Relaxed structures: Al2Ga2PAs3

In Al2Ga2PAs3, every P atom was replaced by N or Sb. Each began in the structure of Al2Ga2PAs3, and the atoms and the lattice relaxed within its symmetry.

Al2Ga2PAs3 (Pmm2), relaxed in HSE06 (our DFT code):
{"group": "Pmm2", "cell": {"a": 3.981, "b": 3.982, "c": 11.252}, "sites": [["Al", "1a", 0, 0, 0.2479], ["Al", "1a", 0, 0, 0.7564], ["As", "1b", 0, 0.5, 0.121], ["As", "1b", 0, 0.5, 0.6297], ["As", "1c", 0.5, 0, 0.3747], ["Ga", "1d", 0.5, 0.5, 0.5024], ["Ga", "1d", 0.5, 0.5, 0.9934], ["P", "1c", 0.5, 0, 0.8743]]}

Al2Ga2PAs3 (Pmm2), relaxed in LDA (GPAW):
{"group": "Pmm2", "cell": {"a": 3.95, "b": 3.951, "c": 11.158}, "sites": [["Al", "1a", 0, 0, 0.2479], ["Al", "1a", 0, 0, 0.7563], ["As", "1b", 0, 0.5, 0.1212], ["As", "1b", 0, 0.5, 0.6298], ["As", "1c", 0.5, 0, 0.3747], ["Ga", "1d", 0.5, 0.5, 0.5024], ["Ga", "1d", 0.5, 0.5, 0.9936], ["P", "1c", 0.5, 0, 0.874]]}

Al2Ga2PAs3 (Pmm2), relaxed in optB88-vdW (SIESTA):
{"group": "Pmm2", "cell": {"a": 4.044, "b": 4.046, "c": 11.427}, "sites": [["Al", "1a", 0, 0, 0.2478], ["Al", "1a", 0, 0, 0.7566], ["As", "1b", 0, 0.5, 0.1213], ["As", "1b", 0, 0.5, 0.6305], ["As", "1c", 0.5, 0, 0.3743], ["Ga", "1d", 0.5, 0.5, 0.5026], ["Ga", "1d", 0.5, 0.5, 0.9933], ["P", "1c", 0.5, 0, 0.8737]]}

Al2Ga2NAs3 (Pmm2), relaxed in HSE06 (our DFT code):
{"group": "Pmm2", "cell": {"a": 3.784, "b": 3.84, "c": 10.566}, "sites": [["Al", "1a", 0, 0, 0.2361], ["Al", "1a", 0, 0, 0.7943], ["As", "1b", 0, 0.5, 0.097], ["As", "1b", 0, 0.5, 0.656], ["As", "1c", 0.5, 0, 0.377], ["Ga", "1d", 0.5, 0.5, 0.5171], ["Ga", "1d", 0.5, 0.5, 0.9558], ["N", "1c", 0.5, 0, 0.8667]]}

Al2Ga2NAs3 (Pmm2), relaxed in PBEsol (our DFT code):
{"group": "Pmm2", "cell": {"a": 3.779, "b": 3.838, "c": 10.528}, "sites": [["Al", "1a", 0, 0, 0.236], ["Al", "1a", 0, 0, 0.7952], ["As", "1b", 0, 0.5, 0.0965], ["As", "1b", 0, 0.5, 0.6563], ["As", "1c", 0.5, 0, 0.3779], ["Ga", "1d", 0.5, 0.5, 0.5175], ["Ga", "1d", 0.5, 0.5, 0.9549], ["N", "1c", 0.5, 0, 0.8657]]}

Al2Ga2NAs3 (Pmm2), relaxed in r2SCAN (our DFT code):
{"group": "Pmm2", "cell": {"a": 3.779, "b": 3.838, "c": 10.569}, "sites": [["Al", "1a", 0, 0, 0.2366], ["Al", "1a", 0, 0, 0.7932], ["As", "1b", 0, 0.5, 0.0977], ["As", "1b", 0, 0.5, 0.6552], ["As", "1c", 0.5, 0, 0.3773], ["Ga", "1d", 0.5, 0.5, 0.5168], ["Ga", "1d", 0.5, 0.5, 0.957], ["N", "1c", 0.5, 0, 0.8662]]}

Al2Ga2NAs3 (Pmm2), relaxed in LDA (GPAW):
{"group": "Pmm2", "cell": {"a": 3.755, "b": 3.82, "c": 10.472}, "sites": [["Al", "1a", 0, 0, 0.2359], ["Al", "1a", 0, 0, 0.795], ["As", "1b", 0, 0.5, 0.0971], ["As", "1b", 0, 0.5, 0.6571], ["As", "1c", 0.5, 0, 0.3774], ["Ga", "1d", 0.5, 0.5, 0.5175], ["Ga", "1d", 0.5, 0.5, 0.9549], ["N", "1c", 0.5, 0, 0.8651]]}

Al2Ga2NAs3 (Pmm2), relaxed in optB88-vdW (SIESTA):
{"group": "Pmm2", "cell": {"a": 3.837, "b": 3.914, "c": 10.795}, "sites": [["Al", "1a", 0, 0, 0.2368], ["Al", "1a", 0, 0, 0.7917], ["As", "1b", 0, 0.5, 0.0994], ["As", "1b", 0, 0.5, 0.6557], ["As", "1c", 0.5, 0, 0.3771], ["Ga", "1d", 0.5, 0.5, 0.5166], ["Ga", "1d", 0.5, 0.5, 0.9581], ["N", "1c", 0.5, 0, 0.8647]]}

Al2Ga2SbAs3 (Pmm2), relaxed in HSE06 (our DFT code):
{"group": "Pmm2", "cell": {"a": 4.104, "b": 4.104, "c": 11.596}, "sites": [["Al", "1a", 0, 0, 0.2545], ["Al", "1a", 0, 0, 0.7358], ["As", "1b", 0, 0.5, 0.1351], ["As", "1b", 0, 0.5, 0.6159], ["As", "1c", 0.5, 0, 0.374], ["Ga", "1d", 0.5, 0.5, 0.0141], ["Ga", "1d", 0.5, 0.5, 0.4947], ["Sb", "1c", 0.5, 0, 0.8758]]}

Al2Ga2SbAs3 (Pmm2), relaxed in PBEsol (our DFT code):
{"group": "Pmm2", "cell": {"a": 4.092, "b": 4.095, "c": 11.559}, "sites": [["Al", "1a", 0, 0, 0.2546], ["Al", "1a", 0, 0, 0.7355], ["As", "1b", 0, 0.5, 0.1349], ["As", "1b", 0, 0.5, 0.6154], ["As", "1c", 0.5, 0, 0.3743], ["Ga", "1d", 0.5, 0.5, 0.0144], ["Ga", "1d", 0.5, 0.5, 0.4946], ["Sb", "1c", 0.5, 0, 0.8762]]}

Al2Ga2SbAs3 (Pmm2), relaxed in r2SCAN (our DFT code):
{"group": "Pmm2", "cell": {"a": 4.099, "b": 4.1, "c": 11.579}, "sites": [["Al", "1a", 0, 0, 0.2546], ["Al", "1a", 0, 0, 0.7355], ["As", "1b", 0, 0.5, 0.1352], ["As", "1b", 0, 0.5, 0.6156], ["As", "1c", 0.5, 0, 0.3741], ["Ga", "1d", 0.5, 0.5, 0.0144], ["Ga", "1d", 0.5, 0.5, 0.4946], ["Sb", "1c", 0.5, 0, 0.8761]]}

Al2Ga2SbAs3 (Pmm2), relaxed in LDA (GPAW):
{"group": "Pmm2", "cell": {"a": 4.065, "b": 4.065, "c": 11.475}, "sites": [["Al", "1a", 0, 0, 0.2544], ["Al", "1a", 0, 0, 0.7361], ["As", "1b", 0, 0.5, 0.1349], ["As", "1b", 0, 0.5, 0.6161], ["As", "1c", 0.5, 0, 0.3739], ["Ga", "1d", 0.5, 0.5, 0.0137], ["Ga", "1d", 0.5, 0.5, 0.4948], ["Sb", "1c", 0.5, 0, 0.8762]]}

Al2Ga2SbAs3 (Pmm2), relaxed in optB88-vdW (SIESTA):
{"group": "Pmm2", "cell": {"a": 4.172, "b": 4.176, "c": 11.78}, "sites": [["Al", "1a", 0, 0, 0.2639], ["Al", "1a", 0, 0, 0.7455], ["As", "1b", 0, 0.5, 0.6266], ["As", "1c", 0.5, 0, 0.3834], ["As", "1c", 0.5, 0, 0.8645], ["Ga", "1d", 0.5, 0.5, 0.5053], ["Ga", "1d", 0.5, 0.5, 0.9862], ["Sb", "1b", 0, 0.5, 0.1246]]}
